Relaxed structures: WRu2Ni

In WRu2Ni, one Ni atom in 8 was replaced by Co or Au. All runs used one cell of 32 atoms, in which the atoms and the lattice relaxed.

WRu2Ni (P4/mmm), relaxed in r2SCAN+SOC:
{"group": "P4/mmm", "cell": {"a": 3.817, "c": 3.65}, "sites": [["Ni", "1c", 0.5, 0.5, 0], ["Ru", "2e", 0, 0.5, 0.5], ["W", "1a", 0, 0, 0]]}

Co substituting for Ni in WRu2Ni (P4/mmm), 1 in 8, relaxed in r2SCAN:
{"group": "I4/mmm", "cell": {"a": 7.62, "c": 14.638}, "sites": [["Co", "2b", 0, 0, 0.5], ["Ni", "2a", 0, 0, 0], ["Ni", "4c", 0, 0.5, 0], ["Ni", "4d", 0, 0.5, 0.25], ["Ni", "4e", 0, 0, 0.2496], ["Ru", "16n", 0, 0.2498, 0.375], ["Ru", "16n", 0, 0.2501, 0.125], ["W", "8f", 0.25, 0.25, 0.25], ["W", "8h", 0.2481, 0.2481, 0.5]]}

Co substituting for Ni in WRu2Ni (P4/mmm), 1 in 8, relaxed in PBEsol:
{"group": "I4/mmm", "cell": {"a": 7.575, "c": 14.643}, "sites": [["Co", "2a", 0, 0, 0], ["Ni", "2b", 0, 0, 0.5], ["Ni", "4c", 0, 0.5, 0], ["Ni", "4d", 0, 0.5, 0.25], ["Ni", "4e", 0, 0, 0.2504], ["Ru", "16n", 0, 0.2497, 0.125], ["Ru", "16n", 0, 0.2501, 0.375], ["W", "8f", 0.25, 0.25, 0.25], ["W", "8h", 0.2482, 0.2482, 0]]}

Co substituting for Ni in WRu2Ni (P4/mmm), 1 in 8, relaxed in r2SCAN+SOC:
{"group": "I4/mmm", "cell": {"a": 7.62, "c": 14.639}, "sites": [["Co", "2b", 0, 0, 0.5], ["Ni", "2a", 0, 0, 0], ["Ni", "4c", 0, 0.5, 0], ["Ni", "4d", 0, 0.5, 0.25], ["Ni", "4e", 0, 0, 0.2496], ["Ru", "16n", 0, 0.2498, 0.375], ["Ru", "16n", 0, 0.2501, 0.125], ["W", "8f", 0.25, 0.25, 0.25], ["W", "8h", 0.2482, 0.2482, 0.5]]}

Co substituting for Ni in WRu2Ni (P4/mmm), 1 in 8, relaxed in HSE06:
{"group": "I4/mmm", "cell": {"a": 7.609, "c": 14.479}, "sites": [["Co", "2b", 0, 0, 0.5], ["Ni", "2a", 0, 0, 0], ["Ni", "4c", 0, 0.5, 0], ["Ni", "4d", 0, 0.5, 0.25], ["Ni", "4e", 0, 0, 0.2497], ["Ru", "16n", 0, 0.2499, 0.375], ["Ru", "16n", 0, 0.2502, 0.1249], ["W", "8f", 0.25, 0.25, 0.25], ["W", "8h", 0.2479, 0.2479, 0.5]]}

Au substituting for Ni in WRu2Ni (P4/mmm), 1 in 8, relaxed in r2SCAN:
{"group": "I4/mmm", "cell": {"a": 7.682, "c": 14.628}, "sites": [["Au", "2b", 0, 0, 0.5], ["Ni", "2a", 0, 0, 0], ["Ni", "4c", 0, 0.5, 0], ["Ni", "4d", 0, 0.5, 0.25], ["Ni", "4e", 0, 0, 0.2498], ["Ru", "16n", 0, 0.2497, 0.1254], ["Ru", "16n", 0, 0.254, 0.3725], ["W", "8f", 0.25, 0.25, 0.25], ["W", "8h", 0.2435, 0.2435, 0]]}

Au substituting for Ni in WRu2Ni (P4/mmm), 1 in 8, relaxed in PBEsol:
{"group": "I4/mmm", "cell": {"a": 7.638, "c": 14.625}, "sites": [["Au", "2b", 0, 0, 0.5], ["Ni", "2a", 0, 0, 0], ["Ni", "4c", 0, 0.5, 0], ["Ni", "4d", 0, 0.5, 0.25], ["Ni", "4e", 0, 0, 0.2499], ["Ru", "16n", 0, 0.2497, 0.1254], ["Ru", "16n", 0, 0.254, 0.3727], ["W", "8f", 0.25, 0.25, 0.25], ["W", "8h", 0.2436, 0.2436, 0]]}

Au substituting for Ni in WRu2Ni (P4/mmm), 1 in 8, relaxed in r2SCAN+SOC:
{"group": "I4/mmm", "cell": {"a": 7.682, "c": 14.626}, "sites": [["Au", "2b", 0, 0, 0.5], ["Ni", "2a", 0, 0, 0], ["Ni", "4c", 0, 0.5, 0], ["Ni", "4d", 0, 0.5, 0.25], ["Ni", "4e", 0, 0, 0.2498], ["Ru", "16n", 0, 0.2497, 0.1254], ["Ru", "16n", 0, 0.2539, 0.3726], ["W", "8f", 0.25, 0.25, 0.25], ["W", "8h", 0.2437, 0.2437, 0]]}

Au substituting for Ni in WRu2Ni (P4/mmm), 1 in 8, relaxed in HSE06:
{"group": "I4/mmm", "cell": {"a": 7.66, "c": 14.511}, "sites": [["Au", "2a", 0, 0, 0], ["Ni", "2b", 0, 0, 0.5], ["Ni", "4c", 0, 0.5, 0], ["Ni", "4d", 0, 0.5, 0.25], ["Ni", "4e", 0, 0, 0.2503], ["Ru", "16n", 0, 0.2499, 0.3747], ["Ru", "16n", 0, 0.2537, 0.1276], ["W", "8f", 0.25, 0.25, 0.25], ["W", "8h", 0.2434, 0.2434, 0.5]]}
